LiAgGe (P63/mmc)

This crystal was modelled from LiGaGe (P63mc) by replacing Ga by Ag.

Structure relaxed by PBEsol in a DFT program. Relaxed separately: the machine-learned potential MACE-MPA-0.

Computing times, on virtual CPUs of a shared Intel Xeon (Granite Rapids) server
Method | k-points | One run
PBEsol | 10×10×6 | 55 s on 1 CPU
r2SCAN | 10×10×6 | 27 s on 1 CPU
MACE-MPA-0 | n/a | under 1 s on 1 CPU
One run is the wall time to compute the 6-atom cell from scratch, at fixed geometry with those k-points, plus any analysis of its bands, orbitals and charges, which differs between methods.

The cell's proportions changed by 26% as it relaxed. The plasma energy is the unscreened one, from the bands' slopes on the Fermi surface, which was sampled on a fine grid of its own, and not on the k-mesh. It is not the plasmon's energy, which is shifted by transitions between bands. Among metals that have been measured, Drude fits to optical data mostly come within 10% of such values for simple and noble metals. They are up to about 40% lower for transition metals and their compounds, and lower still for strongly correlated ones. The mean over directions is a root mean square. The resistivity is only the part that phonons cause in a perfect, ordered crystal, by the Boltzmann equation with harmonic phonons and no thermal expansion. In tests, half of 39 compounds measured 1.2 to 2 times PBEsol's, in part from their defects. A third measured more, carbides often several times as much, and a few somewhat less. The mean over directions is the inverse of the mean conductivity, and is near a polycrystal's value.

The crystal is hexagonal (P63/mmc). Its primitive cell in fractional coordinates:
a, b, c = 4.455, 4.455, 5.708 Å; α, β, γ = 90°, 90°, 120°
Li 0 0 0.75
Li 0 0 0.25
Ag 0.6667 0.3333 0.5
Ag 0.3333 0.6667 0
Ge 0.3333 0.6667 0.5
Ge 0.6667 0.3333 0

At 0 K, PBEsol finds no imaginary vibration in a supercell of 108 atoms.

Method | Formation energy (eV/atom) | Volume per atom (Å³) | Resistivity from phonons at 300 K (mean over directions), in μΩ cm | Drude plasma energy (mean over directions), in eV
PBEsol | −0.189 | 16.35 | 21.4 | 6.42
MACE-MPA-0 | −0.172 | 17.18 | n/a | n/a

It has no band gap in PBEsol.